Computed properties of Au2InGaO4 (P-6m2)

This crystal was built from Cu2InGaO4 (P-6m2; itself made from CuInO2 by substitution) by replacing Cu by Au.

Structure relaxed by r2SCAN in our DFT code. Also run on that structure: the hybrid HSE06 (our DFT code). Relaxed separately: PBEsol (our DFT code) and the machine-learned potential PET-MAD-S 1.6.

Computing times, on virtual CPUs of a shared AMD EPYC server
Method | k-points | One run
r2SCAN (our DFT code) | 11×11×1 | 57 s on 1 CPU
PBEsol (our DFT code) | 11×11×1 | 38 s on 1 CPU
MS0 (VASP) | 11×11×1 | not given
r2SCAN+D3(BJ) (our DFT code) | 11×11×1 | 55 s on 1 CPU
HSE06 (our DFT code) | 6×6×1 | 75 s on 2 CPUs
PET-MAD-S 1.6 | n/a | under 1 s on 1 CPU
One run is the wall time to compute the 16-atom cell from scratch, at fixed geometry with those k-points, plus any analysis of its bands, orbitals and charges, which differs between methods.

The density of states is a broadened average over interpolated bands, and can be 20% or more from the value at the Fermi level itself.

The crystal is hexagonal, P-6m2 (No. 187), with a = 3.153 Å, c = 24.809 Å. Its sites are O 2h (1/3, 2/3, 0.3258), 2i (2/3, 1/3, 0.0835), 2h (1/3, 2/3, 0.1590), 2i (2/3, 1/3, 0.4167); Au 1e (2/3, 1/3, 0), 2h (1/3, 2/3, 0.2425), 1f (2/3, 1/3, 1/2); Ga 2g (0, 0, 0.1213); In 2g (0, 0, 0.3713).

Property | Method and value
Band gap (eV) | r2SCAN gives 0.11, HSE06 gives 0.87, PBEsol gives 0.00
Formation energy (eV/atom) | r2SCAN gives −1.200, PBEsol gives −1.066
Volume per atom (Å³) | r2SCAN gives 13.35, PBEsol gives 13.25, PET-MAD-S 1.6 gives 13.39
Bulk modulus (GPa) | PBEsol gives 150, PET-MAD-S 1.6 gives 149
Density of states within 0.4 eV of E_F (states/eV per atom) | PBEsol gives 0.17
Shear modulus (GPa) | PBEsol gives 42, PET-MAD-S 1.6 gives 40
Debye temperature from elasticity (K) | PBEsol gives 288, PET-MAD-S 1.6 gives 282
Highest phonon at Γ (cm⁻¹) | PBEsol gives 668, PET-MAD-S 1.6 gives 677

At 0 K, PBEsol finds no imaginary vibration at the zone centre.